LiInSeTe (P3m1)

LiInSeTe was modelled from CuInSeTe (P3m1; itself made from PdTe by substitution) by replacing Cu by Li.

Method
The DFT code relaxed the cell in PBE, with the DFT code's soft PAW datasets, plane waves to 420 eV, Gaussian smearing of 0.1 eV. A copy was also relaxed with the machine-learned potential PET-OMat-S and r2SCAN.

Computing times, on virtual CPUs of a shared Intel Xeon (Granite Rapids) server
Method | k-points | One run
PBE | 11×11×6 | 2 min on 1 CPU
r2SCAN | 11×11×6 | 2.2 min on 1 CPU
PET-OMat-S | n/a | under 1 s on 1 CPU
One run is the wall time to compute the 4-atom cell from scratch, at fixed geometry with those k-points, plus any analysis of its bands, orbitals and charges, which differs between methods.

Spin-orbit coupling is left out of the properties listed below, though the crystal holds Te. In r2SCAN, the conduction edge lies off the points of symmetry and was only roughly located, which at times puts the electron mass 10% or more off.

Structure
data_LiInSeTe
_symmetry_space_group_name_H-M 'P3m1'
_symmetry_Int_Tables_number 156
_cell_length_a 4.115
_cell_length_b 4.115
_cell_length_c 6.801
_cell_angle_alpha 90
_cell_angle_beta 90
_cell_angle_gamma 120
loop_
_atom_site_label
_atom_site_fract_x
_atom_site_fract_y
_atom_site_fract_z
Li1 0 0 0.4804
Se1 0.3333 0.6667 0.2503
In1 0 0 0.0134
Te1 0.6667 0.3333 0.7558

Properties
Property | Method and value
Band gap (eV) | PBE gives 0.27, r2SCAN gives 0.61
Formation energy (eV/atom) | PBE gives −0.633, PET-OMat-S gives −0.637, r2SCAN gives −0.795
Volume per atom (Å³) | PBE gives 24.94, PET-OMat-S gives 25.21, r2SCAN gives 24.60
Bulk modulus (GPa) | PET-OMat-S gives 34
Harmonic-mean electron mass (m_e) | r2SCAN gives 0.290
Harmonic-mean hole mass (m_e) | r2SCAN gives 0.38

Stability
At 0 K, PET-OMat-S finds no imaginary vibration in a supercell of 32 atoms.